Relaxed structures: Ga2AlSb3

Films of Ga2AlSb3 with (10-10) faces were cut to different thicknesses. Each has the bulk's composition, and bare surfaces. The in-plane lattice was held at the bulk's, and all atoms relaxed.

Ga2AlSb3 (P63mc), relaxed in HSE06:
{"group": "P6_3mc", "cell": {"a": 4.335, "c": 21.429}, "sites": [["Al", "2b", "1/3", "2/3", 0.1667], ["Ga", "2b", "1/3", "2/3", 0.4995], ["Ga", "2b", "1/3", "2/3", 0.8333], ["Sb", "2b", "1/3", "2/3", 0.0416], ["Sb", "2b", "1/3", "2/3", 0.3751], ["Sb", "2b", "1/3", "2/3", 0.7088]]}

The (10-10) surface of Ga2AlSb3 (P63mc), 3.7 Å film, relaxed in HSE06:
12
Lattice="4.3342 0 0 0 21.4177 0 0 0 14.2462" pbc="T T F"
Sb 2.167 6.089 6.15
Sb 2.167 13.226 6.115
Sb 2.167 20.383 6.109
Ga 0 0.158 6.982
Al 0 7.296 7.01
Ga 0 14.421 7
Ga 2.167 3.712 7.247
Al 2.167 18.005 7.236
Ga 2.167 10.867 7.264
Sb 0 2.517 8.131
Sb 0 9.675 8.138
Sb 0 16.798 8.097

The (10-10) surface of Ga2AlSb3 (P63mc), 3.7 Å film, relaxed in PBEsol:
12
Lattice="4.3172 0 0 0 21.3531 0 0 0 14.2462" pbc="T T F"
Sb 2.159 6.065 6.121
Sb 2.159 13.191 6.118
Sb 2.159 20.326 6.106
Ga 0 0.158 6.988
Al 0 7.272 7.001
Ga 0 14.376 7.013
Ga 2.159 3.699 7.233
Al 2.159 17.949 7.245
Ga 2.159 10.834 7.259
Sb 0 2.515 8.129
Sb 0 9.65 8.14
Sb 0 16.741 8.126

The (10-10) surface of Ga2AlSb3 (P63mc), 3.7 Å film, relaxed in r2SCAN:
12
Lattice="4.3324 0 0 0 21.4417 0 0 0 14.2462" pbc="T T F"
Sb 2.166 13.245 6.136
Sb 2.166 20.413 6.13
Sb 2.166 6.093 6.165
Ga 0 0.159 6.991
Al 0 7.301 7.014
Ga 0 14.432 7.013
Ga 2.166 3.711 7.233
Al 2.166 18.022 7.232
Ga 2.166 10.88 7.256
Sb 0 2.524 8.11
Sb 0 9.692 8.116
Sb 0 16.814 8.082

The (10-10) surface of Ga2AlSb3 (P63mc), 7.5 Å film, relaxed in HSE06:
24
Lattice="4.3342 0 0 0 21.4177 0 0 0 17.985" pbc="T T F"
Sb 2.167 6.29 6.207
Sb 2.167 13.42 6.189
Sb 2.167 20.582 6.171
Ga 2.167 3.876 7.099
Ga 2.167 11.001 7.092
Al 2.167 18.16 7.101
Al 0 6.937 7.64
Ga 0 14.057 7.618
Ga 0 21.219 7.599
Sb 0 16.805 7.749
Sb 0 2.539 7.782
Sb 0 9.679 7.795
Sb 0 6.096 10.236
Sb 0 13.248 10.203
Sb 0 20.388 10.19
Al 0 17.645 10.345
Ga 0 3.348 10.367
Ga 0 10.51 10.386
Ga 2.167 0.293 10.893
Al 2.167 7.452 10.884
Ga 2.167 14.585 10.886
Sb 2.167 2.711 11.796
Sb 2.167 9.873 11.813
Sb 2.167 16.999 11.778

The (10-10) surface of Ga2AlSb3 (P63mc), 7.5 Å film, relaxed in PBEsol:
24
Lattice="4.3172 0 0 0 21.3531 0 0 0 17.985" pbc="T T F"
Sb 2.159 6.286 6.233
Sb 2.159 13.386 6.212
Sb 2.159 20.548 6.195
Ga 2.159 3.882 7.139
Ga 2.159 10.978 7.129
Al 2.159 18.131 7.147
Ga 0 13.992 7.648
Ga 0 21.148 7.635
Al 0 6.891 7.69
Sb 0 16.729 7.711
Sb 0 2.523 7.769
Sb 0 9.636 7.783
Sb 0 13.199 10.216
Sb 0 20.312 10.202
Ga 0 3.315 10.337
Sb 0 6.053 10.274
Al 0 17.568 10.295
Ga 0 10.471 10.35
Al 2.159 7.454 10.838
Ga 2.159 14.558 10.846
Ga 2.159 0.301 10.856
Sb 2.159 2.71 11.773
Sb 2.159 9.871 11.79
Sb 2.159 16.963 11.752

The (10-10) surface of Ga2AlSb3 (P63mc), 7.5 Å film, relaxed in r2SCAN:
24
Lattice="4.3324 0 0 0 21.4417 0 0 0 17.985" pbc="T T F"
Sb 2.166 6.288 6.226
Sb 2.166 13.434 6.21
Sb 2.166 20.613 6.191
Ga 2.166 3.875 7.105
Ga 2.166 11.016 7.097
Al 2.166 18.177 7.087
Ga 0 14.077 7.633
Ga 0 21.248 7.617
Al 0 6.947 7.655
Sb 0 16.82 7.729
Sb 0 2.54 7.77
Sb 0 9.693 7.779
Sb 0 13.261 10.215
Sb 0 20.413 10.206
Sb 0 6.1 10.256
Al 0 17.668 10.33
Ga 0 3.356 10.352
Ga 0 10.527 10.368
Ga 2.166 0.295 10.888
Al 2.166 7.456 10.898
Ga 2.166 14.596 10.88
Sb 2.166 2.713 11.775
Sb 2.166 9.892 11.794
Sb 2.166 17.009 11.759

The (10-10) surface of Ga2AlSb3 (P63mc), 11.2 Å film, relaxed in HSE06:
36
Lattice="4.3342 0 0 0 21.4177 0 0 0 21.7237" pbc="T T F"
Sb 2.167 6.324 6.19
Sb 2.167 13.457 6.201
Sb 2.167 20.628 6.191
Ga 2.167 3.912 7.07
Ga 2.167 11.034 7.073
Al 2.167 18.203 7.086
Al 0 6.959 7.628
Ga 0 14.083 7.635
Ga 0 21.251 7.627
Sb 0 16.829 7.721
Sb 0 2.569 7.759
Sb 0 9.699 7.767
Sb 0 6.18 10.199
Sb 0 13.322 10.195
Sb 0 20.462 10.184
Ga 0 3.508 10.287
Ga 0 10.653 10.299
Al 0 17.774 10.261
Ga 2.167 14.217 11.437
Ga 2.167 21.362 11.425
Sb 2.167 2.614 11.529
Al 2.167 7.065 11.463
Sb 2.167 9.754 11.54
Sb 2.167 16.889 11.524
Sb 2.167 6.12 14.002
Sb 2.167 13.278 13.964
Sb 2.167 20.408 13.957
Ga 2.167 3.374 14.089
Ga 2.167 10.542 14.096
Al 2.167 17.668 14.096
Al 0 7.494 14.638
Ga 0 0.325 14.651
Ga 0 14.621 14.654
Sb 0 2.748 15.523
Sb 0 9.919 15.533
Sb 0 17.032 15.534

The (10-10) surface of Ga2AlSb3 (P63mc), 11.2 Å film, relaxed in PBEsol:
36
Lattice="4.3172 0 0 0 21.3531 0 0 0 21.7237" pbc="T T F"
Sb 2.159 6.315 6.202
Sb 2.159 13.42 6.23
Sb 2.159 20.591 6.221
Ga 2.159 3.919 7.111
Ga 2.159 11.009 7.121
Al 2.159 18.171 7.146
Al 0 6.924 7.655
Ga 0 14.024 7.665
Sb 0 16.757 7.708
Ga 0 21.195 7.659
Sb 0 2.563 7.768
Sb 0 9.66 7.776
Sb 0 6.152 10.218
Sb 0 13.274 10.208
Al 0 17.712 10.237
Sb 0 20.399 10.192
Ga 0 3.493 10.284
Ga 0 10.615 10.293
Ga 2.159 14.169 11.44
Ga 2.159 21.292 11.431
Sb 2.159 2.597 11.516
Al 2.159 7.035 11.487
Sb 2.159 9.723 11.531
Sb 2.159 16.829 11.506
Sb 2.159 20.336 13.947
Sb 2.159 6.08 14.016
Sb 2.159 13.24 13.956
Ga 2.159 3.347 14.059
Ga 2.159 10.519 14.065
Al 2.159 17.6 14.069
Ga 0 0.333 14.603
Al 0 7.495 14.578
Ga 0 14.596 14.612
Sb 0 2.744 15.494
Sb 0 9.914 15.502
Sb 0 16.991 15.522

The (10-10) surface of Ga2AlSb3 (P63mc), 11.2 Å film, relaxed in r2SCAN:
36
Lattice="4.3324 0 0 0 21.4417 0 0 0 21.7237" pbc="T T F"
Sb 2.166 6.321 6.203
Sb 2.166 13.467 6.221
Sb 2.166 20.658 6.209
Ga 2.166 3.914 7.077
Ga 2.166 11.047 7.083
Al 2.166 18.22 7.076
Al 0 6.97 7.637
Ga 0 14.104 7.647
Ga 0 21.285 7.642
Sb 0 16.845 7.705
Sb 0 2.573 7.754
Sb 0 9.712 7.76
Sb 0 6.181 10.209
Sb 0 13.336 10.202
Sb 0 20.487 10.193
Ga 0 3.51 10.282
Ga 0 10.668 10.292
Al 0 17.793 10.252
Ga 2.166 14.231 11.442
Ga 2.166 21.389 11.431
Sb 2.166 2.615 11.522
Al 2.166 7.072 11.472
Sb 2.166 9.766 11.531
Sb 2.166 16.902 11.515
Sb 2.166 6.124 14.018
Sb 2.166 13.294 13.97
Sb 2.166 20.433 13.964
Ga 2.166 3.383 14.077
Ga 2.166 10.564 14.082
Al 2.166 17.691 14.087
Ga 0 0.326 14.641
Al 0 7.5 14.648
Ga 0 14.635 14.647
Sb 0 2.746 15.502
Sb 0 9.937 15.514
Sb 0 17.042 15.521
